Computed properties of Ir2CuTa (Fm-3m)

This crystal was built from Rh2CuAl (Fm-3m) by replacing Rh by Ir, then replacing Al by Ta.

Method
Our DFT code relaxed the cell in r2SCAN, with our DFT code's soft PAW datasets, plane waves to 500 eV, Gaussian smearing of 0.1 eV. A copy was also relaxed with the hybrid HSE06 (our DFT code) and PBEsol (our DFT code).

Computing times, on virtual CPUs of a shared AMD EPYC server
Method | k-points | One run
r2SCAN (our DFT code) | 11×11×11 | 24 s on 1 CPU
r2SCAN (VASP) | 11×11×11 | not given
PBEsol (our DFT code) | 11×11×11 | 20 s on 1 CPU
MS0 (VASP) | 11×11×11 | not given
r2SCAN+D3(BJ) (our DFT code) | 11×11×11 | 16 s on 1 CPU
HSE06 (our DFT code) | 9×9×9 | 47 s on 4 CPUs
RPA@r2SCAN (VASP) | n/a | not given
One run is the wall time to compute the 4-atom cell from scratch, at fixed geometry with those k-points, plus any analysis of its bands, orbitals and charges, which differs between methods. The RPA's time for a cell covers about twenty starts of its program, on the primitive cell and several k-meshes, which count as one run.

A machine-learned potential finds that this structure, once disturbed, distorts and gains at least 54 meV per atom. HSE06 tends to make a metal's bands too wide and its moments too large, so a GGA is often nearer to measurement. The density of states is a broadened average over interpolated bands, and can be 20% or more from the value at the Fermi level itself.

Properties
Formation energy (eV/atom): r2SCAN gives −0.455, HSE06 gives −0.553, PBEsol gives −0.369
Volume per atom (Å³): r2SCAN gives 14.50, HSE06 gives 14.43, PBEsol gives 14.34
Bulk modulus (GPa): HSE06 gives 287, PBEsol gives 287
Density of states at E_F (states/eV per atom): r2SCAN gives 0.18, HSE06 gives 0.11, PBEsol gives 0.20
Shear modulus (GPa): HSE06 gives 104, PBEsol gives 61
Highest phonon at Γ (cm⁻¹): r2SCAN gives 195, HSE06 gives 202, PBEsol gives 197

It has no band gap in r2SCAN, and the states at the Fermi level are mainly Ir d. It has none in HSE06 either.

Stability
At 0 K, r2SCAN finds no imaginary vibration at the zone centre, though the machine-learned potential PET-OMat-S finds almost no stiffness against one strain. The RPA's numerical error is about 5 meV per atom in a crystal with a clear gap and 15 in one without, or at times three times that, so it doesn't resolve smaller differences. In RPA@r2SCAN (VASP), at the r2SCAN geometry, this crystal's formation energy from the elements is −0.425 eV/atom.

Structure
Cubic, Fm-3m (No. 225), with a = 6.145 Å
Ta 4b (0, 0, 1/2)
Cu 4a (0, 0, 0)
Ir 8c (1/4, 1/4, 1/4)